Relaxed structures: HgZn2Se2Te

In HgZn2Se2Te, one Zn atom in 8 (next to 4 Se) was replaced by Al, Fe or In. All runs used one cell of 24 atoms, in which the atoms and the lattice relaxed.

HgZn2Se2Te (P3m1), relaxed in SOGGA (VASP):
{"group": "P3m1", "cell": {"a": 4.189, "c": 10.258}, "sites": [["Hg", "1a", 0, 0, 0.9934], ["Se", "1b", "1/3", "2/3", 0.5901], ["Se", "1c", "2/3", "1/3", 0.8934], ["Te", "1a", 0, 0, 0.2626], ["Zn", "1b", "1/3", "2/3", 0.3536], ["Zn", "1c", "2/3", "1/3", 0.657]]}

HgZn2Se2Te (P3m1), relaxed in r2SCAN0 (our DFT code):
{"group": "P3m1", "cell": {"a": 4.217, "c": 10.335}, "sites": [["Hg", "1a", 0, 0, 0.0069], ["Se", "1b", "1/3", "2/3", 0.4106], ["Se", "1c", "2/3", "1/3", 0.1055], ["Te", "1a", 0, 0, 0.7385], ["Zn", "1b", "1/3", "2/3", 0.6471], ["Zn", "1c", "2/3", "1/3", 0.3415]]}

Al substituting for Zn (next to 4 Se) in HgZn2Se2Te (P3m1), 1 in 8, relaxed in r2SCAN (our DFT code):
{"group": "P3m1", "cell": {"a": 8.51, "c": 10.44}, "sites": [["Al", "1a", 0, 0, 0.6609], ["Hg", "1c", "2/3", "1/3", 0.0065], ["Hg", "3d", 0.1711, 0.3422, 0.9889], ["Se", "1a", 0, 0, 0.8894], ["Se", "1b", "1/3", "2/3", 0.5855], ["Se", "3d", 0.3251, 0.1625, 0.5902], ["Se", "3d", 0.503, 0.006, 0.8922], ["Te", "1c", "2/3", "1/3", 0.2756], ["Te", "3d", 0.1667, 0.3333, 0.2602], ["Zn", "1b", "1/3", "2/3", 0.3494], ["Zn", "3d", 0.0081, 0.504, 0.6605], ["Zn", "3d", 0.3273, 0.1637, 0.3522]]}

Al substituting for Zn (next to 4 Se) in HgZn2Se2Te (P3m1), 1 in 8, relaxed in PBEsol (our DFT code):
{"group": "P3m1", "cell": {"a": 8.454, "c": 10.349}, "sites": [["Al", "1a", 0, 0, 0.66], ["Hg", "1c", "2/3", "1/3", 0.004], ["Hg", "3d", 0.1706, 0.3412, 0.9894], ["Se", "1a", 0, 0, 0.8916], ["Se", "1b", "1/3", "2/3", 0.5864], ["Se", "3d", 0.328, 0.164, 0.5905], ["Se", "3d", 0.5027, 0.0055, 0.8934], ["Te", "1c", "2/3", "1/3", 0.2728], ["Te", "3d", 0.1667, 0.3334, 0.2603], ["Zn", "1b", "1/3", "2/3", 0.3497], ["Zn", "3d", 0.0073, 0.5037, 0.6598], ["Zn", "3d", 0.3282, 0.1641, 0.3518]]}

Al substituting for Zn (next to 4 Se) in HgZn2Se2Te (P3m1), 1 in 8, relaxed in SOGGA (VASP):
{"group": "P3m1", "cell": {"a": 8.429, "c": 10.302}, "sites": [["Al", "1a", 0, 0, 0.6592], ["Hg", "1c", "2/3", "1/3", 0.005], ["Hg", "3d", 0.1706, 0.3412, 0.9891], ["Se", "1a", 0, 0, 0.8918], ["Se", "1b", "1/3", "2/3", 0.587], ["Se", "3d", 0.3289, 0.1644, 0.5908], ["Se", "3d", 0.5031, 0.0061, 0.8934], ["Te", "1c", "2/3", "1/3", 0.2736], ["Te", "3d", 0.1668, 0.3335, 0.2602], ["Zn", "1b", "1/3", "2/3", 0.3501], ["Zn", "3d", 0.0066, 0.5033, 0.6591], ["Zn", "3d", 0.3278, 0.1639, 0.3519]]}

Al substituting for Zn (next to 4 Se) in HgZn2Se2Te (P3m1), 1 in 8, relaxed in r2SCAN+rVV10 (our DFT code):
{"group": "P3m1", "cell": {"a": 8.458, "c": 10.389}, "sites": [["Al", "1a", 0, 0, 0.6614], ["Hg", "1c", "2/3", "1/3", 0.0086], ["Hg", "3d", 0.1716, 0.3432, 0.9887], ["Se", "1a", 0, 0, 0.8905], ["Se", "1b", "1/3", "2/3", 0.5857], ["Se", "3d", 0.3258, 0.1629, 0.5904], ["Se", "3d", 0.5036, 0.0071, 0.8918], ["Te", "1c", "2/3", "1/3", 0.2767], ["Te", "3d", 0.1668, 0.3335, 0.2596], ["Zn", "1b", "1/3", "2/3", 0.3497], ["Zn", "3d", 0.0073, 0.5036, 0.6596], ["Zn", "3d", 0.3267, 0.1634, 0.3522]]}

Al substituting for Zn (next to 4 Se) in HgZn2Se2Te (P3m1), 1 in 8, relaxed in HSE06 (our DFT code):
{"group": "P3m1", "cell": {"a": 8.556, "c": 10.425}, "sites": [["Al", "1a", 0, 0, 0.6597], ["Hg", "1c", "2/3", "1/3", 0.0016], ["Hg", "3d", 0.1698, 0.3396, 0.9878], ["Se", "1a", 0, 0, 0.8894], ["Se", "1b", "1/3", "2/3", 0.5866], ["Se", "3d", 0.3243, 0.1621, 0.5911], ["Se", "3d", 0.5023, 0.0047, 0.8956], ["Te", "1c", "2/3", "1/3", 0.2715], ["Te", "3d", 0.1666, 0.3332, 0.2595], ["Zn", "1b", "1/3", "2/3", 0.3489], ["Zn", "3d", 0.008, 0.504, 0.662], ["Zn", "3d", 0.3281, 0.1641, 0.3514]]}

Fe substituting for Zn (next to 4 Se) in HgZn2Se2Te (P3m1), 1 in 8, spin-polarized, relaxed in r2SCAN (our DFT code) (doubtful: the run may have ended in a false, metastable or unconverged electronic or spin state):
{"group": "P3m1", "cell": {"a": 8.463, "c": 10.367}, "sites": [["Fe", "1a", 0, 0, 0.6575], ["Hg", "1c", "2/3", "1/3", 0.9945], ["Hg", "3d", 0.1668, 0.3336, 0.9939], ["Se", "1a", 0, 0, 0.8894], ["Se", "1b", "1/3", "2/3", 0.5893], ["Se", "3d", 0.3326, 0.1663, 0.5898], ["Se", "3d", 0.5002, 0.0003, 0.8928], ["Te", "1c", "2/3", "1/3", 0.2635], ["Te", "3d", 0.1665, 0.3331, 0.263], ["Zn", "1b", "1/3", "2/3", 0.3535], ["Zn", "3d", 0.3334, 0.1667, 0.3539], ["Zn", "3d", 0.5004, 0.0007, 0.6574]]}

Fe substituting for Zn (next to 4 Se) in HgZn2Se2Te (P3m1), 1 in 8, spin-polarized, relaxed in PBEsol (our DFT code):
{"group": "P3m1", "cell": {"a": 8.4, "c": 10.273}, "sites": [["Fe", "1a", 0, 0, 0.6563], ["Hg", "1c", "2/3", "1/3", 0.9962], ["Hg", "3d", 0.1664, 0.3328, 0.9924], ["Se", "1a", 0, 0, 0.8857], ["Se", "1b", "1/3", "2/3", 0.5893], ["Se", "3d", 0.3292, 0.1646, 0.5916], ["Se", "3d", 0.5006, 0.0012, 0.8937], ["Te", "1c", "2/3", "1/3", 0.2656], ["Te", "3d", 0.1663, 0.3327, 0.2621], ["Zn", "1b", "1/3", "2/3", 0.3524], ["Zn", "3d", 0.3322, 0.1661, 0.3546], ["Zn", "3d", 0.5003, 0.0006, 0.6571]]}

Fe substituting for Zn (next to 4 Se) in HgZn2Se2Te (P3m1), 1 in 8, spin-polarized, relaxed in SOGGA (VASP):
{"group": "P3m1", "cell": {"a": 8.373, "c": 10.237}, "sites": [["Fe", "1a", 0, 0, 0.6558], ["Hg", "1c", "2/3", "1/3", 0.9966], ["Hg", "3d", 0.1664, 0.3328, 0.9924], ["Se", "1a", 0, 0, 0.8854], ["Se", "1b", "1/3", "2/3", 0.5896], ["Se", "3d", 0.3291, 0.1646, 0.592], ["Se", "3d", 0.5006, 0.0013, 0.8935], ["Te", "1c", "2/3", "1/3", 0.2659], ["Te", "3d", 0.1663, 0.3326, 0.2621], ["Zn", "1b", "1/3", "2/3", 0.3524], ["Zn", "3d", 0.332, 0.166, 0.3549], ["Zn", "3d", 0.5003, 0.0005, 0.6566]]}

Fe substituting for Zn (next to 4 Se) in HgZn2Se2Te (P3m1), 1 in 8, spin-polarized, relaxed in r2SCAN+rVV10 (our DFT code) (doubtful: the run may have ended in a false, metastable or unconverged electronic or spin state):
{"group": "P3m1", "cell": {"a": 8.411, "c": 10.317}, "sites": [["Fe", "1a", 0, 0, 0.6569], ["Hg", "1c", "2/3", "1/3", 0.9945], ["Hg", "3d", 0.1666, 0.3333, 0.9944], ["Se", "1a", 0, 0, 0.8892], ["Se", "1b", "1/3", "2/3", 0.5896], ["Se", "3d", 0.3327, 0.1663, 0.5901], ["Se", "3d", 0.5001, 0.0001, 0.8926], ["Te", "1c", "2/3", "1/3", 0.2631], ["Te", "3d", 0.1665, 0.333, 0.263], ["Zn", "1b", "1/3", "2/3", 0.3537], ["Zn", "3d", 0.3336, 0.1668, 0.3541], ["Zn", "3d", 0.5004, 0.0009, 0.6569]]}

In substituting for Zn (next to 4 Se) in HgZn2Se2Te (P3m1), 1 in 8, relaxed in r2SCAN (our DFT code):
{"group": "P3m1", "cell": {"a": 8.574, "c": 10.446}, "sites": [["Hg", "1c", "2/3", "1/3", 0.9857], ["Hg", "3d", 0.17, 0.34, 0.9969], ["In", "1a", 0, 0, 0.6542], ["Se", "1a", 0, 0, 0.9073], ["Se", "1b", "1/3", "2/3", 0.5911], ["Se", "3d", 0.0015, 0.5007, 0.8933], ["Se", "3d", 0.354, 0.177, 0.5846], ["Te", "1c", "2/3", "1/3", 0.2559], ["Te", "3d", 0.1672, 0.3343, 0.2669], ["Zn", "1b", "1/3", "2/3", 0.356], ["Zn", "3d", 0.0035, 0.5017, 0.6602], ["Zn", "3d", 0.3374, 0.1687, 0.348]]}

In substituting for Zn (next to 4 Se) in HgZn2Se2Te (P3m1), 1 in 8, relaxed in PBEsol (our DFT code):
{"group": "P3m1", "cell": {"a": 8.517, "c": 10.354}, "sites": [["Hg", "1c", "2/3", "1/3", 0.9868], ["Hg", "3d", 0.1701, 0.3402, 0.9958], ["In", "1a", 0, 0, 0.6545], ["Se", "1a", 0, 0, 0.9095], ["Se", "1b", "1/3", "2/3", 0.5915], ["Se", "3d", 0.0009, 0.5005, 0.8944], ["Se", "3d", 0.3543, 0.1772, 0.5848], ["Te", "1c", "2/3", "1/3", 0.2564], ["Te", "3d", 0.1673, 0.3345, 0.2661], ["Zn", "1b", "1/3", "2/3", 0.3555], ["Zn", "3d", 0.0039, 0.502, 0.6599], ["Zn", "3d", 0.3367, 0.1683, 0.3476]]}

In substituting for Zn (next to 4 Se) in HgZn2Se2Te (P3m1), 1 in 8, relaxed in SOGGA (VASP):
{"group": "P3m1", "cell": {"a": 8.493, "c": 10.316}, "sites": [["Hg", "1c", "2/3", "1/3", 0.9868], ["Hg", "3d", 0.1699, 0.3398, 0.9959], ["In", "1a", 0, 0, 0.6531], ["Se", "1a", 0, 0, 0.9087], ["Se", "1b", "1/3", "2/3", 0.5919], ["Se", "3d", 0.001, 0.5005, 0.8945], ["Se", "3d", 0.3548, 0.1774, 0.5851], ["Te", "1c", "2/3", "1/3", 0.2565], ["Te", "3d", 0.1673, 0.3345, 0.2662], ["Zn", "1b", "1/3", "2/3", 0.3556], ["Zn", "3d", 0.004, 0.502, 0.6597], ["Zn", "3d", 0.3366, 0.1683, 0.3477]]}

In substituting for Zn (next to 4 Se) in HgZn2Se2Te (P3m1), 1 in 8, relaxed in r2SCAN+rVV10 (our DFT code):
{"group": "P3m1", "cell": {"a": 8.524, "c": 10.388}, "sites": [["Hg", "1c", "2/3", "1/3", 0.9852], ["Hg", "3d", 0.1699, 0.3398, 0.9974], ["In", "1a", 0, 0, 0.6534], ["Se", "1a", 0, 0, 0.9072], ["Se", "1b", "1/3", "2/3", 0.5913], ["Se", "3d", 0.0018, 0.5009, 0.8933], ["Se", "3d", 0.3547, 0.1773, 0.5848], ["Te", "1c", "2/3", "1/3", 0.2551], ["Te", "3d", 0.1671, 0.3342, 0.2671], ["Zn", "1b", "1/3", "2/3", 0.3558], ["Zn", "3d", 0.0039, 0.502, 0.6599], ["Zn", "3d", 0.3378, 0.1689, 0.3481]]}

In substituting for Zn (next to 4 Se) in HgZn2Se2Te (P3m1), 1 in 8, relaxed in HSE06 (our DFT code):
{"group": "P3m1", "cell": {"a": 8.615, "c": 10.442}, "sites": [["Hg", "1c", "2/3", "1/3", 0.9852], ["Hg", "3d", 0.1692, 0.3385, 0.9947], ["In", "1a", 0, 0, 0.6532], ["Se", "1a", 0, 0, 0.9076], ["Se", "1b", "1/3", "2/3", 0.5917], ["Se", "3d", 0.0014, 0.5007, 0.8964], ["Se", "3d", 0.3534, 0.1767, 0.5854], ["Te", "1c", "2/3", "1/3", 0.2552], ["Te", "3d", 0.1672, 0.3344, 0.2652], ["Zn", "1b", "1/3", "2/3", 0.3552], ["Zn", "3d", 0.0032, 0.5016, 0.6614], ["Zn", "3d", 0.3372, 0.1686, 0.3474]]}
